Relaxed structures: CF4

Hydrostatic pressure was applied to CF4. The atoms and the lattice relaxed at each pressure.

CF4 (C2/c), relaxed in r2SCAN+D4 (our DFT code):
{"group": "C2/c", "cell": {"a": 8.332, "b": 4.207, "c": 8.256, "beta": 119.74}, "sites": [["C", "4e", 0, 0.3144, 0.25], ["F", "8f", 0.1026, 0.1329, 0.2062], ["F", "8f", 0.1084, 0.4963, 0.3943]]}

CF4 (C2/c), at 1 GPa, relaxed in r2SCAN+D4 (our DFT code):
{"group": "C2/c", "cell": {"a": 8.13, "b": 4.06, "c": 7.949, "beta": 119.25}, "sites": [["C", "4e", 0, 0.1932, 0.25], ["F", "8f", 0.105, 0.3811, 0.2041], ["F", "8f", 0.11, 0.0048, 0.3989]]}

CF4 (C2/c), at 2 GPa, relaxed in r2SCAN+D4 (our DFT code):
{"group": "C2/c", "cell": {"a": 8.017, "b": 3.973, "c": 7.768, "beta": 118.9}, "sites": [["C", "4e", 0, 0.1989, 0.25], ["F", "8f", 0.1066, 0.3907, 0.203], ["F", "8f", 0.1106, 0.0065, 0.4017]]}

CF4 (C2/c), at 2 GPa, relaxed in LDA (CP2K):
{"group": "C2/c", "cell": {"a": 7.884, "b": 3.846, "c": 7.507, "beta": 118.32}, "sites": [["C", "4e", 0, 0.2071, 0.25], ["F", "8f", 0.1085, 0.4058, 0.2005], ["F", "8f", 0.1119, 0.0078, 0.4061]]}

CF4 (C2/c), at 3 GPa, relaxed in r2SCAN+D4 (our DFT code):
{"group": "C2/c", "cell": {"a": 7.932, "b": 3.912, "c": 7.645, "beta": 118.71}, "sites": [["C", "4e", 0, 0.2023, 0.25], ["F", "8f", 0.1078, 0.397, 0.2022], ["F", "8f", 0.1113, 0.0069, 0.4037]]}

CF4 (C2/c), at 3 GPa, relaxed in LDA (CP2K):
{"group": "C2/c", "cell": {"a": 7.81, "b": 3.802, "c": 7.421, "beta": 118.21}, "sites": [["C", "4e", 0, 0.2091, 0.25], ["F", "8f", 0.1099, 0.4099, 0.2003], ["F", "8f", 0.1124, 0.0076, 0.4078]]}

CF4 (C2/c), at 4 GPa, relaxed in r2SCAN+D4 (our DFT code):
{"group": "C2/c", "cell": {"a": 7.867, "b": 3.862, "c": 7.546, "beta": 118.54}, "sites": [["C", "4e", 0, 0.2054, 0.25], ["F", "8f", 0.1087, 0.4025, 0.2016], ["F", "8f", 0.1117, 0.0077, 0.4053]]}
